Relaxed structures: RbO2F2

In RbO2F2, every Rb atom was replaced by Na, K or Cs. Each began in the structure of RbO2F2, and the atoms and the lattice relaxed within its symmetry.

RbO2F2 (C2/m), relaxed in HSE06 (our DFT code):
{"group": "C2/m", "cell": {"a": 6.39, "b": 4.441, "c": 6.985, "beta": 94.46}, "sites": [["F", "4i", 0.154, 0.5, 0.2154], ["O", "4i", 0.0877, 0.5, 0.489], ["Rb", "2a", 0, 0, 0]]}

RbO2F2 (C2/m), relaxed in AM05 (SIESTA) (doubtful: it relaxed to a cell whose proportions differ from the given one's by over 8%):
{"group": "C2/m", "cell": {"a": 7.312, "b": 4.411, "c": 6.907, "beta": 94.39}, "sites": [["F", "4i", 0.148, 0.5, 0.8076], ["O", "4i", 0.0806, 0.5, 0.5258], ["Rb", "2a", 0, 0, 0]]}

NaO2F2 (C2/m), relaxed in HSE06 (our DFT code):
{"group": "C2/m", "cell": {"a": 5.673, "b": 3.65, "c": 6.316, "beta": 97.09}, "sites": [["F", "4i", 0.1841, 0.5, 0.1922], ["Na", "2a", 0, 0, 0], ["O", "4i", 0.099, 0.5, 0.4935]]}

NaO2F2 (C2/m), relaxed in AM05 (SIESTA):
{"group": "C2/m", "cell": {"a": 6.0, "b": 3.662, "c": 6.477, "beta": 90.43}, "sites": [["F", "4i", 0.164, 0.5, 0.1759], ["Na", "2a", 0, 0, 0], ["O", "4i", 0.0963, 0.5, 0.4766]]}

KO2F2 (C2/m), relaxed in HSE06 (our DFT code):
{"group": "C2/m", "cell": {"a": 6.035, "b": 4.183, "c": 6.789, "beta": 96.64}, "sites": [["F", "4i", 0.1653, 0.5, 0.2119], ["K", "2a", 0, 0, 0], ["O", "4i", 0.0931, 0.5, 0.4921]]}

KO2F2 (C2/m), relaxed in AM05 (SIESTA) (doubtful: it relaxed to a cell whose proportions differ from the given one's by over 8%):
{"group": "C2/m", "cell": {"a": 6.805, "b": 4.174, "c": 6.736, "beta": 91.41}, "sites": [["F", "4i", 0.1552, 0.5, 0.8095], ["K", "2a", 0, 0, 0], ["O", "4i", 0.086, 0.5, 0.5225]]}

CsO2F2 (C2/m), relaxed in HSE06 (our DFT code) (doubtful: it relaxed to a cell whose proportions differ from the given one's by over 8%):
{"group": "C2/m", "cell": {"a": 7.22, "b": 4.703, "c": 7.268, "beta": 92.75}, "sites": [["Cs", "2a", 0, 0, 0], ["F", "4i", 0.1384, 0.5, 0.7879], ["O", "4i", 0.0779, 0.5, 0.5196]]}

CsO2F2 (C2/m), relaxed in AM05 (SIESTA):
{"group": "C2/m", "cell": {"a": 7.872, "b": 4.668, "c": 7.226, "beta": 99.42}, "sites": [["Cs", "2a", 0, 0, 0], ["F", "4i", 0.1341, 0.5, 0.809], ["O", "4i", 0.0754, 0.5, 0.5337]]}

CsO2F2 (C2/m), held on the lattice of RbO2F2, relaxed in PBEsol (our DFT code):
{"group": "C2/m", "cell": {"a": 6.686, "b": 4.402, "c": 6.939, "beta": 90.02}, "sites": [["Cs", "2a", 0, 0, 0], ["F", "4i", 0.1574, 0.5, 0.7852], ["O", "4i", 0.0866, 0.5, 0.5136]]}

CsO2F2 (C2/m), held on the lattice of RbO2F2, relaxed in HSE06 (our DFT code):
{"group": "C2/m", "cell": {"a": 6.383, "b": 4.443, "c": 6.982, "beta": 94.57}, "sites": [["Cs", "2a", 0, 0, 0], ["F", "4i", 0.1677, 0.5, 0.2309], ["O", "4i", 0.089, 0.5, 0.4958]]}

CsO2F2 (C2/m), held on the lattice of RbO2F2, relaxed in AM05 (SIESTA) (doubtful: it relaxed to a cell whose proportions differ from the given one's by over 8%):
{"group": "C2/m", "cell": {"a": 7.309, "b": 4.411, "c": 6.907, "beta": 94.37}, "sites": [["Cs", "2a", 0, 0, 0], ["F", "4i", 0.1557, 0.5, 0.796], ["O", "4i", 0.0815, 0.5, 0.52]]}
